Relaxed structures: Cd2SSe

In Cd2SSe, one S atom in 9 was replaced by As or Sb. All runs used one cell of 36 atoms, in which the atoms and the lattice relaxed.

As substituting for S in Cd2SSe (P3m1), 1 in 9, spin-polarized, relaxed in PBE (VASP):
{"group": "R3m", "cell": {"a": 12.893, "c": 21.086}, "sites": [["As", "3a", 0, 0, 0.2928], ["Cd", "3a", 0, 0, 0.1694], ["Cd", "3a", 0, 0, 0.5037], ["Cd", "3a", 0, 0, 0.8371], ["Cd", "9b", 0.1099, 0.5549, 0.9974], ["Cd", "9b", 0.1103, 0.5551, 0.6619], ["Cd", "9b", 0.111, 0.2219, 0.6636], ["Cd", "18c", 0.0006, 0.3325, 0.1711], ["S", "3a", 0, 0, 0.6263], ["S", "3a", 0, 0, 0.9592], ["S", "18c", 0.0006, 0.3353, 0.2929], ["Se", "9b", 0.1096, 0.5548, 0.1259], ["Se", "9b", 0.1101, 0.5551, 0.7895], ["Se", "9b", 0.1107, 0.5554, 0.4583]]}

Sb substituting for S in Cd2SSe (P3m1), 1 in 9, spin-polarized, relaxed in PBE (VASP):
{"group": "R3m", "cell": {"a": 13.007, "c": 20.99}, "sites": [["Cd", "3a", 0, 0, 0.1534], ["Cd", "3a", 0, 0, 0.5031], ["Cd", "3a", 0, 0, 0.8389], ["Cd", "9b", 0.0972, 0.5486, 0.9958], ["Cd", "9b", 0.1095, 0.5548, 0.6623], ["Cd", "9b", 0.1102, 0.2204, 0.6643], ["Cd", "18c", 0.0025, 0.3344, 0.5046], ["S", "3a", 0, 0, 0.6265], ["S", "3a", 0, 0, 0.9619], ["S", "18c", 0.0056, 0.3336, 0.6269], ["Sb", "3a", 0, 0, 0.2929], ["Se", "9b", 0.1054, 0.5527, 0.7912], ["Se", "9b", 0.1102, 0.5551, 0.1254], ["Se", "9b", 0.1106, 0.2213, 0.793]]}
